Relaxed structures: Ba2Ir3AgSn4

One point defect at a time was put into Ba2Ir3AgSn4: Sn vacancy (site 3 of 3); Ba vacancy; Ir interstitial. The perfect cell has 30 atoms. Its lattice was held, and the atoms relaxed.

Ba2Ir3AgSn4 (P-4m2), relaxed in r2SCAN:
{"group": "P-4m2", "cell": {"a": 4.754, "c": 10.656}, "sites": [["Ag", "1b", 0.5, 0.5, 0], ["Ba", "2g", 0, 0.5, 0.7524], ["Ir", "1a", 0, 0, 0], ["Ir", "2g", 0, 0.5, 0.3779], ["Sn", "1c", 0.5, 0.5, 0.5], ["Sn", "1d", 0, 0, 0.5], ["Sn", "2g", 0, 0.5, 0.1288]]}

Ba2Ir3AgSn4 (P-4m2), relaxed in PBEsol:
{"group": "P-4m2", "cell": {"a": 4.702, "c": 10.619}, "sites": [["Ag", "1b", 0.5, 0.5, 0], ["Ba", "2g", 0, 0.5, 0.752], ["Ir", "1a", 0, 0, 0], ["Ir", "2g", 0, 0.5, 0.3769], ["Sn", "1c", 0.5, 0.5, 0.5], ["Sn", "1d", 0, 0, 0.5], ["Sn", "2g", 0, 0.5, 0.1291]]}

A neutral Sn vacancy (site 3 of 3) in Ba2Ir3AgSn4 (P-4m2), 30-atom cell, relaxed in r2SCAN:
29
Lattice="4.7543 4.7543 0 -9.5086 4.7543 0 0 0 10.6559" pbc="T T T"
Ir -4.754 4.754 0.037
Ir -0.065 4.908 0.074
Ir -4.689 9.355 0.074
Sn 2.377 4.754 1.245
Sn -2.41 4.621 1.332
Sn -7.099 4.887 1.332
Ba -0.042 7.113 2.559
Ba -4.712 7.15 2.559
Ba 0 2.377 2.871
Ir -7.098 4.732 4.006
Ir -2.411 4.777 4.006
Ir 2.377 4.754 3.953
Sn -2.492 2.379 5.302
Sn 0.002 4.872 5.304
Sn -7.016 7.129 5.302
Sn -4.757 9.391 5.304
Sn -4.754 4.754 5.381
Sn -2.377 7.131 5.382
Ir 0 2.377 6.249
Ir -4.773 2.42 6.752
Ir -4.735 7.089 6.752
Ba -2.144 4.661 8.097
Ba -7.365 4.848 8.097
Ba 2.377 4.754 8.061
Sn -4.588 2.434 9.407
Sn -4.921 7.075 9.407
Ag -1.378 2.314 10.548
Ag 1.378 2.441 10.548
Ag -2.377 7.131 10.613

A neutral Sn vacancy (site 3 of 3) in Ba2Ir3AgSn4 (P-4m2), 30-atom cell, relaxed in PBEsol:
29
Lattice="4.7017 4.7017 0 -9.4035 4.7017 0 0 0 10.6192" pbc="T T T"
Ir -4.702 4.702 0.046
Ir -0.073 4.827 0.054
Ir -4.629 9.278 0.054
Sn 2.351 4.702 1.227
Sn -2.386 4.56 1.333
Sn -7.018 4.843 1.333
Ba -0.042 7.019 2.556
Ba -4.66 7.086 2.556
Ba 0 2.351 2.84
Ir 2.351 4.702 3.923
Ir -7.025 4.683 3.986
Ir -2.378 4.721 3.986
Sn -2.448 2.351 5.289
Sn 0.005 4.801 5.29
Sn -6.955 7.053 5.289
Sn -4.707 9.304 5.29
Sn -4.702 4.702 5.364
Sn -2.351 7.053 5.366
Ir 0 2.351 6.308
Ir -4.715 2.387 6.738
Ir -4.689 7.017 6.738
Ba 2.351 4.702 8.028
Ba -2.127 4.63 8.065
Ba -7.277 4.773 8.065
Sn -4.506 2.404 9.382
Sn -4.897 7 9.382
Ag -1.38 2.29 10.484
Ag 1.38 2.412 10.484
Ag -2.351 7.053 10.579

A neutral Ba vacancy in Ba2Ir3AgSn4 (P-4m2), 30-atom cell, relaxed in r2SCAN:
29
Lattice="4.7543 4.7543 0 -9.5086 4.7543 0 0 0 10.6559" pbc="T T T"
Ag -2.289 2.301 0.043
Ag 2.289 2.453 0.043
Ir 0.067 4.741 0.021
Ir -4.754 4.754 0.03
Ir 4.687 4.768 0.021
Ag -2.377 7.131 0.003
Sn -2.283 4.696 1.364
Sn -7.226 4.813 1.364
Sn 2.377 4.754 1.483
Ba -4.761 2.419 2.616
Ba -4.747 7.09 2.616
Ir -7.111 4.725 4.008
Ir -2.397 4.784 4.008
Ir 2.377 4.754 4.081
Sn 0.022 0.032 5.257
Sn -2.337 2.403 5.256
Sn 2.337 2.351 5.256
Sn -0.022 4.722 5.257
Sn -4.754 4.754 5.343
Sn -2.377 7.131 5.339
Ir 0 2.377 6.606
Ir 0.02 7.111 6.628
Ir -4.775 7.152 6.628
Ba -7.122 4.751 8.042
Ba -2.386 4.758 8.042
Ba 2.377 4.754 7.971
Sn 0 2.377 9.264
Sn 0.038 7.106 9.325
Sn -4.792 7.157 9.325

A neutral Ba vacancy in Ba2Ir3AgSn4 (P-4m2), 30-atom cell, relaxed in PBEsol:
29
Lattice="4.7017 4.7017 0 -9.4035 4.7017 0 0 0 10.6192" pbc="T T T"
Ag -2.287 2.26 0.03
Ag 2.287 2.441 0.03
Ir -4.702 4.702 0.033
Ir 0.08 4.695 0.011
Ir 4.621 4.708 0.011
Ag -2.351 7.053 0.009
Sn -2.251 4.636 1.351
Sn -7.152 4.768 1.351
Sn 2.351 4.702 1.496
Ba -4.715 2.395 2.611
Ba -4.689 7.008 2.611
Ir -7.028 4.668 3.979
Ir -2.375 4.736 3.979
Ir 2.351 4.702 4.074
Sn 0.027 0.026 5.246
Sn 2.317 2.319 5.246
Sn -2.317 2.383 5.246
Sn -0.027 4.675 5.246
Sn -4.702 4.702 5.327
Sn -2.351 7.053 5.326
Ir 0 2.351 6.601
Ir 0.02 7.035 6.616
Ir -4.722 7.071 6.616
Ba 2.351 4.702 7.933
Ba -7.048 4.699 8.013
Ba -2.356 4.705 8.013
Sn 0 2.351 9.24
Sn 0.028 7.037 9.281
Sn -4.73 7.068 9.281

A neutral Ir interstitial in Ba2Ir3AgSn4 (P-4m2), 30-atom cell, relaxed in r2SCAN (doubtful: the result may have an error that comes from the set-up or the analysis):
31
Lattice="4.7543 4.7543 0 -9.5086 4.7543 0 0 0 10.6559" pbc="T T T"
Ag -2.352 2.425 0.01
Ir -4.871 4.948 0.006
Ag -7.23 7.008 0.038
Ir -0.078 0.156 0.124
Sn -7.2 4.531 1.289
Sn 2.268 4.784 1.282
Sn -2.504 4.679 1.456
Ba -0.051 2.826 2.724
Ba -4.89 6.68 2.685
Ba -0.087 7.087 2.681
Ir 4.676 4.761 2.758
Ir -7.354 4.708 4.027
Ir 2.446 4.769 4.027
Ir -2.469 4.753 4.131
Sn -2.48 2.371 5.393
Sn 2.315 2.372 5.389
Sn -4.909 4.69 5.378
Sn -0.011 4.847 5.385
Sn -2.44 7.134 5.404
Sn 4.682 4.758 5.562
Ir -0.072 2.451 6.617
Ir -4.832 7.088 6.677
Ir -0.073 7.146 6.753
Ba -2.461 4.774 8.004
Ba -7.147 4.787 8.075
Ba 2.272 4.761 8.075
Sn -0.063 2.348 9.237
Sn -4.811 7.348 9.336
Sn -4.788 2.438 9.406
Ag -2.43 6.862 10.613
Ir -0.108 4.716 10.654

A neutral Ir interstitial in Ba2Ir3AgSn4 (P-4m2), 30-atom cell, relaxed in PBEsol (doubtful: the result may have an error that comes from the set-up or the analysis):
31
Lattice="4.7017 4.7017 0 -9.4035 4.7017 0 0 0 10.6192" pbc="T T T"
Ag -2.286 2.366 0.013
Ir -4.819 4.917 -0.001
Ag -7.149 6.905 0.043
Ir -0.082 0.193 0.128
Sn -7.116 4.449 1.286
Sn 2.223 4.703 1.281
Sn -2.496 4.601 1.448
Ba -0.062 2.802 2.727
Ir 4.621 4.709 2.744
Ba -4.841 6.594 2.67
Ba -0.092 6.992 2.675
Ir -7.264 4.65 4.006
Ir 2.407 4.717 4.009
Ir -2.446 4.702 4.1
Sn 2.295 2.343 5.36
Sn -2.457 2.352 5.373
Sn -4.85 4.639 5.355
Sn -0.02 4.802 5.363
Sn -2.415 7.051 5.389
Sn 4.632 4.703 5.549
Ir -0.07 2.435 6.59
Ir -4.779 7.002 6.675
Ir -0.073 7.072 6.755
Ba -7.051 4.737 8.044
Ba -2.431 4.726 7.976
Ba 2.248 4.725 8.038
Sn -0.038 2.347 9.185
Sn -4.761 7.303 9.311
Sn -4.715 2.432 9.394
Ir -0.135 4.677 10.616
Ag -2.399 6.761 10.566
